Relaxed structures: In3AlS6

In In3AlS6, every S atom was replaced by O, Se or Te. Each began in the structure of In3AlS6, and the atoms and the lattice relaxed within its symmetry.

In3AlS6 (R3), relaxed in PBEsol+D3 (GPAW):
{"group": "R3", "cell": {"a": 6.401, "c": 17.113}, "sites": [["Al", "3a", 0, 0, 0.8479], ["In", "3a", 0, 0, 0.1466], ["In", "3a", 0, 0, 0.3564], ["In", "3a", 0, 0, 0.6382], ["S", "9b", 0.0372, 0.3424, 0.9166], ["S", "9b", 0.0472, 0.6707, 0.4204]]}

In3AlS6 (R3), relaxed in MS-PBEl (VASP):
{"group": "R3", "cell": {"a": 6.494, "c": 17.457}, "sites": [["Al", "3a", 0, 0, 0.8467], ["In", "3a", 0, 0, 0.1487], ["In", "3a", 0, 0, 0.3563], ["In", "3a", 0, 0, 0.6393], ["S", "9b", 0.0359, 0.3412, 0.9159], ["S", "9b", 0.0462, 0.6696, 0.4204]]}

In3AlS6 (R3), relaxed in HSE06 (our DFT code):
{"group": "R3", "cell": {"a": 6.447, "c": 17.305}, "sites": [["Al", "3a", 0, 0, 0.1526], ["In", "3a", 0, 0, 0.3611], ["In", "3a", 0, 0, 0.6436], ["In", "3a", 0, 0, 0.8525], ["S", "9b", 0.0036, 0.7131, 0.2463], ["S", "9b", 0.0088, 0.3695, 0.4172]]}

In3AlS6 (R3), relaxed in HSE12s+SOC (our DFT code):
{"group": "R3", "cell": {"a": 6.431, "c": 17.258}, "sites": [["Al", "3a", 0, 0, 0.8476], ["In", "3a", 0, 0, 0.1473], ["In", "3a", 0, 0, 0.3565], ["In", "3a", 0, 0, 0.6389], ["S", "9b", 0.036, 0.3423, 0.9162], ["S", "9b", 0.0462, 0.6703, 0.4204]]}

In3AlS6 (R3), relaxed in LDA (CP2K):
{"group": "R3", "cell": {"a": 6.401, "c": 17.1}, "sites": [["Al", "3a", 0, 0, 0.1518], ["In", "3a", 0, 0, 0.3621], ["In", "3a", 0, 0, 0.6429], ["In", "3a", 0, 0, 0.8531], ["S", "9b", 0.0034, 0.7149, 0.2464], ["S", "9b", 0.0093, 0.3715, 0.4169]]}

In3AlO6 (R3), relaxed in HSE06 (our DFT code):
{"group": "R3", "cell": {"a": 5.313, "c": 14.076}, "sites": [["Al", "3a", 0, 0, 0.1511], ["In", "3a", 0, 0, 0.364], ["In", "3a", 0, 0, 0.6429], ["In", "3a", 0, 0, 0.8579], ["O", "9b", 0.0119, 0.7242, 0.2434], ["O", "9b", 0.04, 0.3345, 0.7513]]}

In3AlO6 (R3), relaxed in HSE12s+SOC (our DFT code):
{"group": "R3", "cell": {"a": 5.282, "c": 14.003}, "sites": [["Al", "3a", 0, 0, 0.1511], ["In", "3a", 0, 0, 0.3638], ["In", "3a", 0, 0, 0.643], ["In", "3a", 0, 0, 0.8578], ["O", "9b", 0.0119, 0.724, 0.2434], ["O", "9b", 0.0397, 0.3343, 0.7514]]}

In3AlSe6 (R3), relaxed in PBEsol (our DFT code):
{"group": "R3", "cell": {"a": 6.774, "c": 18.173}, "sites": [["Al", "3a", 0, 0, 0.1524], ["In", "3a", 0, 0, 0.3615], ["In", "3a", 0, 0, 0.6428], ["In", "3a", 0, 0, 0.8515], ["Se", "9b", 0.0012, 0.713, 0.2471], ["Se", "9b", 0.0114, 0.3719, 0.4168]]}

In3AlSe6 (R3), relaxed in HSE06 (our DFT code):
{"group": "R3", "cell": {"a": 6.786, "c": 18.226}, "sites": [["Al", "3a", 0, 0, 0.8474], ["In", "3a", 0, 0, 0.1486], ["In", "3a", 0, 0, 0.3575], ["In", "3a", 0, 0, 0.6385], ["Se", "9b", 0.0375, 0.3445, 0.9164], ["Se", "9b", 0.0453, 0.6679, 0.4196]]}

In3AlSe6 (R3), relaxed in HSE12s+SOC (our DFT code):
{"group": "R3", "cell": {"a": 6.772, "c": 18.186}, "sites": [["Al", "3a", 0, 0, 0.1524], ["In", "3a", 0, 0, 0.3615], ["In", "3a", 0, 0, 0.6425], ["In", "3a", 0, 0, 0.8516], ["Se", "9b", 0.0014, 0.7118, 0.247], ["Se", "9b", 0.0113, 0.3706, 0.417]]}

In3AlTe6 (R3), relaxed in PBEsol (our DFT code):
{"group": "R3", "cell": {"a": 7.319, "c": 19.693}, "sites": [["Al", "3a", 0, 0, 0.1528], ["In", "3a", 0, 0, 0.3612], ["In", "3a", 0, 0, 0.6427], ["In", "3a", 0, 0, 0.8502], ["Te", "9b", 0.0133, 0.3724, 0.4166], ["Te", "9b", 0.0453, 0.6674, 0.9144]]}

In3AlTe6 (R3), relaxed in PBEsol+D3 (GPAW):
{"group": "R3", "cell": {"a": 7.261, "c": 19.508}, "sites": [["Al", "3a", 0, 0, 0.1523], ["In", "3a", 0, 0, 0.3634], ["In", "3a", 0, 0, 0.6408], ["In", "3a", 0, 0, 0.851], ["Te", "9b", 0.0138, 0.3731, 0.4162], ["Te", "9b", 0.0458, 0.6682, 0.9147]]}

In3AlTe6 (R3), relaxed in MS-PBEl (VASP):
{"group": "R3", "cell": {"a": 7.384, "c": 19.894}, "sites": [["Al", "3a", 0, 0, 0.1523], ["In", "3a", 0, 0, 0.3607], ["In", "3a", 0, 0, 0.6425], ["In", "3a", 0, 0, 0.8507], ["Te", "9b", 0.0146, 0.3722, 0.4171], ["Te", "9b", 0.0461, 0.6672, 0.9142]]}

In3AlTe6 (R3), relaxed in HSE06 (our DFT code):
{"group": "R3", "cell": {"a": 7.344, "c": 19.789}, "sites": [["Al", "3a", 0, 0, 0.1528], ["In", "3a", 0, 0, 0.3619], ["In", "3a", 0, 0, 0.6415], ["In", "3a", 0, 0, 0.8502], ["Te", "9b", 0.0135, 0.3719, 0.4167], ["Te", "9b", 0.0448, 0.6677, 0.9145]]}

In3AlTe6 (R3), relaxed in HSE12s+SOC (our DFT code):
{"group": "R3", "cell": {"a": 7.344, "c": 19.778}, "sites": [["Al", "3a", 0, 0, 0.8473], ["In", "3a", 0, 0, 0.1496], ["In", "3a", 0, 0, 0.358], ["In", "3a", 0, 0, 0.6386], ["Te", "9b", 0.0007, 0.7109, 0.7523], ["Te", "9b", 0.038, 0.3469, 0.9165]]}

In3AlTe6 (R3), relaxed in LDA (CP2K):
{"group": "R3", "cell": {"a": 7.289, "c": 19.594}, "sites": [["Al", "3a", 0, 0, 0.8466], ["In", "3a", 0, 0, 0.1506], ["In", "3a", 0, 0, 0.3573], ["In", "3a", 0, 0, 0.6391], ["Te", "9b", 0.0015, 0.7111, 0.752], ["Te", "9b", 0.0381, 0.3456, 0.9168]]}

In3AlSe6 (R3), held on the lattice of In3AlS6, relaxed in r2SCAN (our DFT code):
{"group": "R3", "cell": {"a": 6.462, "c": 17.363}, "sites": [["Al", "3a", 0, 0, 0.1543], ["In", "3a", 0, 0, 0.3633], ["In", "3a", 0, 0, 0.644], ["In", "3a", 0, 0, 0.8511], ["Se", "9b", 0.0024, 0.71, 0.2471], ["Se", "9b", 0.0038, 0.3707, 0.4154]]}

In3AlSe6 (R3), held on the lattice of In3AlS6, relaxed in PBEsol (our DFT code):
{"group": "R3", "cell": {"a": 6.436, "c": 17.25}, "sites": [["Al", "3a", 0, 0, 0.1545], ["In", "3a", 0, 0, 0.3682], ["In", "3a", 0, 0, 0.6393], ["In", "3a", 0, 0, 0.8502], ["Se", "9b", 0.0042, 0.3761, 0.414], ["Se", "9b", 0.0476, 0.6698, 0.9153]]}

In3AlSe6 (R3), held on the lattice of In3AlS6, relaxed in HSE06 (our DFT code):
{"group": "R3", "cell": {"a": 6.447, "c": 17.304}, "sites": [["Al", "3a", 0, 0, 0.846], ["In", "3a", 0, 0, 0.1486], ["In", "3a", 0, 0, 0.3582], ["In", "3a", 0, 0, 0.6345], ["Se", "9b", 0.0399, 0.3384, 0.9184], ["Se", "9b", 0.0446, 0.6673, 0.4191]]}

In3AlSe6 (R3), held on the lattice of In3AlS6, relaxed in HSE12s+SOC (our DFT code):
{"group": "R3", "cell": {"a": 6.431, "c": 17.258}, "sites": [["Al", "3a", 0, 0, 0.1538], ["In", "3a", 0, 0, 0.3652], ["In", "3a", 0, 0, 0.6421], ["In", "3a", 0, 0, 0.8516], ["Se", "9b", 0.0011, 0.7112, 0.2474], ["Se", "9b", 0.0052, 0.3728, 0.415]]}
